Relaxed structures: Hf4Se7Te

The amount of Bi in Hf4Se7Te was varied, by putting it in place of one Se atom (site 1 of 7) in cells of 24 and 12 atoms. In each cell the atoms and the lattice relaxed.

Bi substituting for Se (site 1 of 7) in Hf4Se7Te (Pm), 7.14% Bi, spin-polarized, relaxed in r2SCAN+D3(BJ) (VASP):
24
Lattice="0 7.5346 0 6.53 3.7673 -0.032 0.0606 -3.7673 -12.8145" pbc="T T T"
Se 5.533 1.884 -11.43
Se 5.543 5.651 -11.414
Te 2.271 0.014 -11.11
Te 2.271 3.753 -11.11
Bi 1.05 5.651 -8.326
Se 1.078 1.884 -7.86
Se 4.361 3.766 -7.88
Se 4.361 7.536 -7.88
Hf 3.271 1.884 -6.351
Hf 6.525 3.787 -6.272
Hf 3.281 5.651 -6.289
Hf 6.525 7.515 -6.272
Se 2.198 0.005 -4.771
Se 5.443 1.884 -4.775
Se 2.198 3.762 -4.771
Se 5.445 5.651 -4.751
Se 4.363 3.758 -1.693
Se 1.116 5.651 -1.658
Se 4.363 7.544 -1.693
Se 1.122 1.884 -1.643
Hf 3.325 5.651 -0.187
Hf 0.005 -0.002 -0.127
Hf 3.312 1.884 -0.14
Hf 0.005 3.77 -0.127

Bi substituting for Se (site 1 of 7) in Hf4Se7Te (Pm), 7.14% Bi, spin-polarized, relaxed in PBE+D3(BJ) (VASP):
24
Lattice="0 7.4207 0 6.4428 3.7103 -0.036 0.0687 -3.7103 -12.5936" pbc="T T T"
Se 5.478 1.855 -11.156
Se 5.485 5.566 -11.141
Te 2.252 0.015 -10.836
Te 2.252 3.695 -10.836
Bi 1.014 -1.855 -8.255
Se 1.059 1.855 -7.8
Se 4.303 3.712 -7.83
Se 4.303 7.419 -7.83
Hf 3.232 1.855 -6.244
Hf 6.439 3.739 -6.171
Hf 3.252 5.566 -6.188
Hf 6.439 7.392 -6.171
Se 2.171 0.005 -4.631
Se 5.37 1.855 -4.634
Se 2.171 3.705 -4.631
Se 5.367 5.566 -4.596
Se 1.112 1.855 -1.674
Se 4.307 3.7 -1.738
Se 1.107 5.566 -1.696
Se 4.307 7.431 -1.738
Hf 3.291 5.566 -0.185
Hf 0.007 -0.003 -0.123
Hf 3.28 1.855 -0.14
Hf 0.007 3.714 -0.123

Bi substituting for Se (site 1 of 7) in Hf4Se7Te (Pm), 14.3% Bi, relaxed in r2SCAN+D3(BJ) (VASP):
12
Lattice="0 3.7424 0 -6.5269 0 0.1049 -0.1994 0 13.0975" pbc="T T T"
Se -0.981 1.871 1.397
Te -4.237 0 1.745
Bi -5.648 1.871 4.755
Se -2.385 0 5.205
Hf -0.215 0 6.818
Hf -3.429 1.871 6.818
Se -1.248 1.871 8.339
Se -4.515 0 8.354
Se -2.316 0 11.406
Se -5.563 1.871 11.489
Hf -6.665 0 13.031
Hf -3.354 1.871 12.954

Bi substituting for Se (site 1 of 7) in Hf4Se7Te (Pm), 14.3% Bi, relaxed in PBE+D3(BJ) (VASP):
12
Lattice="0 3.6951 0 -6.4166 0 0.0828 -0.157 0 12.7636" pbc="T T T"
Se -0.979 1.848 1.474
Te -4.182 0 1.798
Bi -5.539 1.848 4.517
Se -2.313 0 4.948
Hf -0.171 0 6.618
Hf -3.325 1.848 6.614
Se -4.401 0 8.187
Se -1.195 1.848 8.187
Se -2.249 0 11.04
Se -5.441 1.848 11.124
Hf -3.27 1.848 12.637
Hf -6.534 0 12.699
